Relaxed structures: Cs2TlCl5

One point defect at a time was put into Cs2TlCl5: Cl vacancy (1-fold site); Cs vacancy; Tl vacancy. The perfect cell has 32 atoms. Its lattice was held, and the atoms relaxed.

Cs2TlCl5 (I4mm), relaxed in r2SCAN:
{"group": "I4mm", "cell": {"a": 7.781, "c": 9.827}, "sites": [["Cl", "2a", 0, 0, 0.0415], ["Cl", "8c", 0.228, 0.228, 0.7396], ["Cs", "4b", 0, 0.5, 0.4987], ["Tl", "2a", 0, 0, 0.7901]]}

A neutral Cl vacancy (1-fold site) in Cs2TlCl5 (I4mm), 32-atom cell, spin-polarized, relaxed in r2SCAN:
{"group": "I4mm", "cell": {"a": 11.004, "c": 19.654}, "sites": [["Cl", "2a", 0, 0, 0.487], ["Cl", "4b", 0, 0.5, 0.2344], ["Cl", "8d", 0, 0.2279, 0.6369], ["Cl", "8d", 0, 0.2354, 0.1152], ["Cl", "8d", 0, 0.2682, 0.377], ["Cl", "8d", 0, 0.2751, 0.8927], ["Cs", "8c", 0.2374, 0.2374, 0.5035], ["Cs", "8c", 0.2386, 0.2386, 0.2453], ["Tl", "2a", 0, 0, 0.0763], ["Tl", "2a", 0, 0, 0.6141], ["Tl", "4b", 0, 0.5, 0.3603]]}

A neutral Cl vacancy (1-fold site) in Cs2TlCl5 (I4mm), 32-atom cell, spin-polarized, relaxed in PBEsol:
{"group": "I4mm", "cell": {"a": 10.896, "c": 19.269}, "sites": [["Cl", "2a", 0, 0, 0.4846], ["Cl", "4b", 0, 0.5, 0.2318], ["Cl", "8d", 0, 0.2292, 0.6374], ["Cl", "8d", 0, 0.237, 0.116], ["Cl", "8d", 0, 0.2666, 0.3765], ["Cl", "8d", 0, 0.2748, 0.8943], ["Cs", "8c", 0.2371, 0.2371, 0.5035], ["Cs", "8c", 0.2381, 0.2381, 0.2447], ["Tl", "2a", 0, 0, 0.0779], ["Tl", "2a", 0, 0, 0.6137], ["Tl", "4b", 0, 0.5, 0.3599]]}

A neutral Cs vacancy in Cs2TlCl5 (I4mm), 32-atom cell, spin-polarized, relaxed in r2SCAN:
{"group": "Fmm2", "cell": {"a": 15.562, "b": 15.562, "c": 19.654}, "sites": [["Cl", "8c", 0, 0.2407, 0.7289], ["Cl", "8d", 0.246, 0, 0.477], ["Cl", "16e", 0.1132, 0.1324, 0.8804], ["Cl", "16e", 0.1149, 0.1433, 0.3853], ["Cl", "16e", 0.1364, 0.1127, 0.6301], ["Cl", "16e", 0.1378, 0.1163, 0.1255], ["Cs", "4a", 0, 0, 0.0063], ["Cs", "4a", 0, 0, 0.4949], ["Cs", "4a", 0, 0, 0.7512], ["Cs", "8b", 0.25, 0.25, 0.0021], ["Cs", "8b", 0.25, 0.25, 0.2511], ["Tl", "8c", 0, 0.2483, 0.8552], ["Tl", "8d", 0.2483, 0, 0.1044]]}

A neutral Cs vacancy in Cs2TlCl5 (I4mm), 32-atom cell, spin-polarized, relaxed in PBEsol:
{"group": "Fmm2", "cell": {"a": 15.41, "b": 15.41, "c": 19.269}, "sites": [["Cl", "8c", 0, 0.2405, 0.7262], ["Cl", "8d", 0.2445, 0, 0.4739], ["Cl", "16e", 0.1138, 0.1316, 0.8811], ["Cl", "16e", 0.1155, 0.1432, 0.3863], ["Cl", "16e", 0.1357, 0.1131, 0.6314], ["Cl", "16e", 0.1378, 0.1171, 0.1253], ["Cs", "4a", 0, 0, 0.0072], ["Cs", "4a", 0, 0, 0.4943], ["Cs", "4a", 0, 0, 0.7519], ["Cs", "8b", 0.25, 0.25, 0.0025], ["Cs", "8b", 0.25, 0.25, 0.2514], ["Tl", "8c", 0, 0.2479, 0.8549], ["Tl", "8d", 0.2488, 0, 0.1037]]}

A neutral Tl vacancy in Cs2TlCl5 (I4mm), 32-atom cell, spin-polarized, relaxed in r2SCAN:
{"group": "Imm2", "cell": {"a": 11.004, "b": 11.004, "c": 19.654}, "sites": [["Cl", "2a", 0, 0, 0.221], ["Cl", "2a", 0, 0, 0.7336], ["Cl", "2b", 0, 0.5, 0.6125], ["Cl", "2b", 0, 0.5, 0.9785], ["Cl", "4c", 0.2087, 0.5, 0.6146], ["Cl", "4c", 0.2275, 0.5, 0.1296], ["Cl", "4c", 0.2277, 0, 0.8875], ["Cl", "4c", 0.2295, 0, 0.3694], ["Cl", "4d", 0, 0.2271, 0.3758], ["Cl", "4d", 0, 0.2297, 0.8783], ["Cl", "4d", 0, 0.24, 0.6127], ["Cl", "4d", 0, 0.2716, 0.1282], ["Cs", "8e", 0.2356, 0.2523, 0.7421], ["Cs", "8e", 0.2494, 0.2376, 0.4977], ["Tl", "2a", 0, 0, 0.3469], ["Tl", "2a", 0, 0, 0.8596], ["Tl", "2b", 0, 0.5, 0.1049]]}

A neutral Tl vacancy in Cs2TlCl5 (I4mm), 32-atom cell, spin-polarized, relaxed in PBEsol:
{"group": "Imm2", "cell": {"a": 10.896, "b": 10.896, "c": 19.269}, "sites": [["Cl", "2a", 0, 0, 0.2178], ["Cl", "2a", 0, 0, 0.7313], ["Cl", "2b", 0, 0.5, 0.6136], ["Cl", "2b", 0, 0.5, 0.9757], ["Cl", "4c", 0.2089, 0.5, 0.6157], ["Cl", "4c", 0.229, 0, 0.888], ["Cl", "4c", 0.2299, 0.5, 0.1285], ["Cl", "4c", 0.2306, 0, 0.3693], ["Cl", "4d", 0, 0.228, 0.3762], ["Cl", "4d", 0, 0.2307, 0.8791], ["Cl", "4d", 0, 0.2425, 0.6138], ["Cl", "4d", 0, 0.2717, 0.13], ["Cs", "8e", 0.2344, 0.2508, 0.7419], ["Cs", "8e", 0.2482, 0.2375, 0.4979], ["Tl", "2a", 0, 0, 0.3458], ["Tl", "2a", 0, 0, 0.8595], ["Tl", "2b", 0, 0.5, 0.1042]]}
